Relaxed structures: Ca2Rh3AgO8

One point defect at a time was put into Ca2Rh3AgO8: O vacancy (next to 1 Ca, 3 O and 3 Rh); Ca vacancy (6-fold site). The perfect cell has 56 atoms. Its lattice was held, and the atoms relaxed.

Ca2Rh3AgO8 (R3m), relaxed in r2SCAN:
{"group": "R3m", "cell": {"a": 6.264, "c": 15.918}, "sites": [["Ag", "3a", 0, 0, 0.0016], ["Ca", "3a", 0, 0, 0.3708], ["Ca", "3a", 0, 0, 0.7521], ["O", "3a", 0, 0, 0.1426], ["O", "3a", 0, 0, 0.6051], ["O", "9b", 0.0379, 0.519, 0.1401], ["O", "9b", 0.1838, 0.3676, 0.9356], ["Rh", "9b", 0.0012, 0.5006, 0.8734]]}

Ca2Rh3AgO8 (R3m), relaxed in PBEsol:
{"group": "R3m", "cell": {"a": 6.249, "c": 15.744}, "sites": [["Ag", "3a", 0, 0, 0.999], ["Ca", "3a", 0, 0, 0.2474], ["Ca", "3a", 0, 0, 0.6293], ["O", "3a", 0, 0, 0.3956], ["O", "3a", 0, 0, 0.8572], ["O", "9b", 0.0334, 0.5167, 0.3977], ["O", "9b", 0.1856, 0.3712, 0.193], ["Rh", "9b", 0.1671, 0.3342, 0.4599]]}

Ca2Rh3AgO8 (R3m), relaxed in r2SCAN+D3(BJ)-ATM:
{"group": "R3m", "cell": {"a": 6.249, "c": 15.88}, "sites": [["Ag", "3a", 0, 0, 0.9981], ["Ca", "3a", 0, 0, 0.2483], ["Ca", "3a", 0, 0, 0.6292], ["O", "3a", 0, 0, 0.3948], ["O", "3a", 0, 0, 0.8575], ["O", "9b", 0.0337, 0.5169, 0.3976], ["O", "9b", 0.1855, 0.3709, 0.1934], ["Rh", "9b", 0.1672, 0.3345, 0.4599]]}

A neutral O vacancy (next to 1 Ca, 3 O and 3 Rh) in Ca2Rh3AgO8 (R3m), 56-atom cell, relaxed in r2SCAN:
{"group": "R3m", "cell": {"a": 12.528, "c": 15.918}, "sites": [["Ag", "3a", 0, 0, 0], ["Ag", "9b", 0.0009, 0.5005, 0.0027], ["Ca", "3a", 0, 0, 0.3682], ["Ca", "3a", 0, 0, 0.7513], ["Ca", "9b", 0.0005, 0.5003, 0.7525], ["Ca", "9b", 0.0032, 0.5016, 0.3705], ["O", "3a", 0, 0, 0.1416], ["O", "9b", 0.0749, 0.1499, 0.2681], ["O", "9b", 0.0918, 0.1835, 0.8078], ["O", "9b", 0.1457, 0.0728, 0.4738], ["O", "9b", 0.1669, 0.3338, 0.9386], ["O", "9b", 0.1676, 0.3352, 0.4764], ["O", "9b", 0.1854, 0.0927, 0.9368], ["O", "18c", 0.0156, 0.2565, 0.6019], ["O", "18c", 0.0923, 0.4062, 0.8063], ["Rh", "9b", 0.0805, 0.1609, 0.5399], ["Rh", "9b", 0.1665, 0.0832, 0.2059], ["Rh", "18c", 0.0837, 0.4156, 0.5406]]}

A neutral O vacancy (next to 1 Ca, 3 O and 3 Rh) in Ca2Rh3AgO8 (R3m), 56-atom cell, relaxed in PBEsol:
{"group": "R3m", "cell": {"a": 12.499, "c": 15.744}, "sites": [["Ag", "3a", 0, 0, 0.9992], ["Ag", "9b", 0.0002, 0.5001, 0.0021], ["Ca", "3a", 0, 0, 0.3679], ["Ca", "3a", 0, 0, 0.7505], ["Ca", "9b", 0.0006, 0.5003, 0.7531], ["Ca", "9b", 0.0037, 0.5018, 0.3704], ["O", "3a", 0, 0, 0.1419], ["O", "9b", 0.0752, 0.1504, 0.2681], ["O", "9b", 0.0915, 0.1831, 0.8082], ["O", "9b", 0.1457, 0.0728, 0.4741], ["O", "9b", 0.1668, 0.3337, 0.9379], ["O", "9b", 0.1679, 0.3359, 0.4766], ["O", "9b", 0.1851, 0.0925, 0.9371], ["O", "18c", 0.0154, 0.2563, 0.6018], ["O", "18c", 0.0923, 0.4061, 0.8064], ["Rh", "9b", 0.0801, 0.1603, 0.5401], ["Rh", "9b", 0.1666, 0.0833, 0.206], ["Rh", "18c", 0.0838, 0.4159, 0.5406]]}

A neutral O vacancy (next to 1 Ca, 3 O and 3 Rh) in Ca2Rh3AgO8 (R3m), 56-atom cell, relaxed in r2SCAN+D3(BJ)-ATM:
{"group": "R3m", "cell": {"a": 12.499, "c": 15.88}, "sites": [["Ag", "3a", 0, 0, 0.0001], ["Ag", "9b", 0.0012, 0.5006, 0.0031], ["Ca", "3a", 0, 0, 0.3681], ["Ca", "3a", 0, 0, 0.7495], ["Ca", "9b", 0.0005, 0.5003, 0.7521], ["Ca", "9b", 0.0034, 0.5017, 0.3706], ["O", "3a", 0, 0, 0.1415], ["O", "9b", 0.0751, 0.1501, 0.2681], ["O", "9b", 0.0914, 0.1829, 0.8077], ["O", "9b", 0.1459, 0.0729, 0.4736], ["O", "9b", 0.1669, 0.3337, 0.9386], ["O", "9b", 0.1675, 0.335, 0.4765], ["O", "9b", 0.1853, 0.0926, 0.9371], ["O", "18c", 0.0153, 0.2563, 0.6021], ["O", "18c", 0.0922, 0.4062, 0.8061], ["Rh", "9b", 0.0804, 0.1607, 0.54], ["Rh", "9b", 0.1665, 0.0833, 0.2059], ["Rh", "18c", 0.0837, 0.4157, 0.5407]]}

A neutral Ca vacancy (6-fold site) in Ca2Rh3AgO8 (R3m), 56-atom cell, spin-polarized, relaxed in r2SCAN:
{"group": "R3m", "cell": {"a": 12.528, "c": 15.918}, "sites": [["Ag", "3a", 0, 0, 0.0007], ["Ag", "9b", 0.0079, 0.504, 0.9992], ["Ca", "3a", 0, 0, 0.7553], ["Ca", "9b", 0.1693, 0.3385, 0.7049], ["Ca", "9b", 0.1721, 0.3443, 0.0826], ["O", "3a", 0, 0, 0.1415], ["O", "3a", 0, 0, 0.6099], ["O", "9b", 0.0032, 0.5016, 0.1422], ["O", "9b", 0.0744, 0.1489, 0.2657], ["O", "9b", 0.0941, 0.1882, 0.8052], ["O", "9b", 0.1465, 0.0733, 0.4819], ["O", "9b", 0.1671, 0.3341, 0.9367], ["O", "9b", 0.183, 0.0915, 0.9333], ["O", "18c", 0.0183, 0.2602, 0.6044], ["O", "18c", 0.0918, 0.4098, 0.8066], ["Rh", "9b", 0.0825, 0.1649, 0.5423], ["Rh", "9b", 0.1632, 0.0816, 0.2069], ["Rh", "18c", 0.0821, 0.4153, 0.5385]]}

A neutral Ca vacancy (6-fold site) in Ca2Rh3AgO8 (R3m), 56-atom cell, spin-polarized, relaxed in PBEsol (doubtful):
{"group": "R3m", "cell": {"a": 12.499, "c": 15.744}, "sites": [["Ag", "3a", 0, 0, 0], ["Ag", "9b", 0.0077, 0.5039, 0.9989], ["Ca", "3a", 0, 0, 0.7561], ["Ca", "9b", 0.1689, 0.3378, 0.7042], ["Ca", "9b", 0.1719, 0.3438, 0.0839], ["O", "3a", 0, 0, 0.1418], ["O", "3a", 0, 0, 0.6094], ["O", "9b", 0.0029, 0.5014, 0.143], ["O", "9b", 0.0748, 0.1496, 0.2655], ["O", "9b", 0.094, 0.188, 0.8052], ["O", "9b", 0.1472, 0.0736, 0.4822], ["O", "9b", 0.1672, 0.3344, 0.9364], ["O", "9b", 0.1824, 0.0912, 0.9331], ["O", "18c", 0.0175, 0.26, 0.604], ["O", "18c", 0.0919, 0.4095, 0.8065], ["Rh", "9b", 0.0823, 0.1646, 0.5422], ["Rh", "9b", 0.1639, 0.0819, 0.2067], ["Rh", "18c", 0.0001, 0.2513, 0.8722]]}

A neutral Ca vacancy (6-fold site) in Ca2Rh3AgO8 (R3m), 56-atom cell, spin-polarized, relaxed in r2SCAN+D3(BJ)-ATM:
{"group": "R3m", "cell": {"a": 12.499, "c": 15.88}, "sites": [["Ag", "3a", 0, 0, 0.0011], ["Ag", "9b", 0.008, 0.504, 0.9996], ["Ca", "3a", 0, 0, 0.755], ["Ca", "9b", 0.1694, 0.3389, 0.7048], ["Ca", "9b", 0.1722, 0.3444, 0.0822], ["O", "3a", 0, 0, 0.1416], ["O", "3a", 0, 0, 0.6099], ["O", "9b", 0.0031, 0.5016, 0.1421], ["O", "9b", 0.0745, 0.1489, 0.2663], ["O", "9b", 0.0941, 0.1882, 0.8049], ["O", "9b", 0.1464, 0.0732, 0.4814], ["O", "9b", 0.167, 0.334, 0.9367], ["O", "9b", 0.1826, 0.0913, 0.9333], ["O", "18c", 0.018, 0.2601, 0.6046], ["O", "18c", 0.0919, 0.4102, 0.8066], ["Rh", "9b", 0.0825, 0.1649, 0.5422], ["Rh", "9b", 0.1632, 0.0816, 0.2071], ["Rh", "18c", 0.0821, 0.4153, 0.5385]]}
